Au6In2BiSb3 (Pm)

Au6In2BiSb3 was built from Au3InBi2 (Cmcm) by replacing 75% of the Bi by Sb in an ordered pattern.

The geometry is from r2SCAN (VASP, 450 eV cutoff) under symmetry constraints. Values from PBEsol (VASP) and the machine-learned potential PET-OMat-S follow a separate relaxation.

Computing times, on virtual CPUs of a shared Intel Xeon server
Method | k-points | One run
r2SCAN (VASP) | 5×5×6 | 3.9 min on 6 CPUs
PBEsol (VASP) | 5×5×6 | 5.3 min on 2 CPUs
HSE06 (VASP) | 6×6×6 | 2.4 h on 16 CPUs
PET-OMat-S | n/a | under 1 s on 1 CPU
One run is the wall time to compute the 12-atom cell from scratch, at fixed geometry with those k-points, plus any analysis of its bands, orbitals and charges, which differs between methods. HSE06 (VASP) takes its exact exchange from every second k-point along each axis.

The density of states is a broadened average over interpolated bands, and can be 20% or more from the value at the Fermi level itself. The k-mesh alone can make changes of about 3% in the density of states, so its trend here is hardly resolved.

Property | Method and value
Formation energy (eV/atom) | r2SCAN gives −0.109, PBEsol gives −0.122, PET-OMat-S gives −0.121
Volume per atom (Å³) | r2SCAN gives 23.65, PBEsol gives 23.05, PET-OMat-S gives 24.37
Bulk modulus (GPa) | PET-OMat-S gives 74
Density of states within 0.4 eV of E_F (states/eV per atom) | r2SCAN gives 0.35, PBEsol gives 0.36

It has no band gap in r2SCAN. It has none in HSE06 either.

At 0 K, PET-OMat-S finds no imaginary vibration in a supercell of 24 atoms.

The crystal is monoclinic (Pm). Its primitive cell in POSCAR format:
Au6In2BiSb3
1.0
6.6691 -3.8235 0
6.6557 3.8002 0
0 0 5.5864
In Au Sb Bi
2 6 3 1
Direct
0.6642 0.3243 0.25
0.3341 0.6661 0.75
0.0118 0.0012 0.0014
0.0118 0.0012 0.4986
0.3224 0.3468 0.0012
0.6652 0.6528 0.0012
0.6652 0.6528 0.4988
0.3224 0.3468 0.4988
0.3469 0.9909 0.25
0.9937 0.3352 0.75
0.9959 0.6772 0.25
0.6664 0.0047 0.75